Relaxed structures: Cs2Sn2Cl3Br3

In Cs2Sn2Cl3Br3, every Sn atom was replaced by Ge or Pb. Each began in the structure of Cs2Sn2Cl3Br3, and the atoms and the lattice relaxed within its symmetry.

Cs2Ge2Cl3Br3 (P-4m2), unstable to distortion according to a learned potential, relaxed in PBE (GPAW):
{"group": "P-4m2", "cell": {"a": 5.494, "c": 10.955}, "sites": [["Br", "1c", 0.5, 0.5, 0.5], ["Br", "2g", 0, 0.5, 0.2451], ["Cl", "1b", 0.5, 0.5, 0], ["Cl", "2g", 0, 0.5, 0.7582], ["Cs", "1a", 0, 0, 0], ["Cs", "1d", 0, 0, 0.5], ["Ge", "2f", 0.5, 0.5, 0.2418]]}

Cs2Ge2Cl3Br3 (P-4m2), held on the lattice of Cs2Sn2Cl3Br3, relaxed in PBE (GPAW):
{"group": "P-4m2", "cell": {"a": 5.78, "c": 11.532}, "sites": [["Br", "1c", 0.5, 0.5, 0.5], ["Br", "2g", 0, 0.5, 0.2407], ["Cl", "1b", 0.5, 0.5, 0], ["Cl", "2g", 0, 0.5, 0.7642], ["Cs", "1a", 0, 0, 0], ["Cs", "1d", 0, 0, 0.5], ["Ge", "2f", 0.5, 0.5, 0.2371]]}
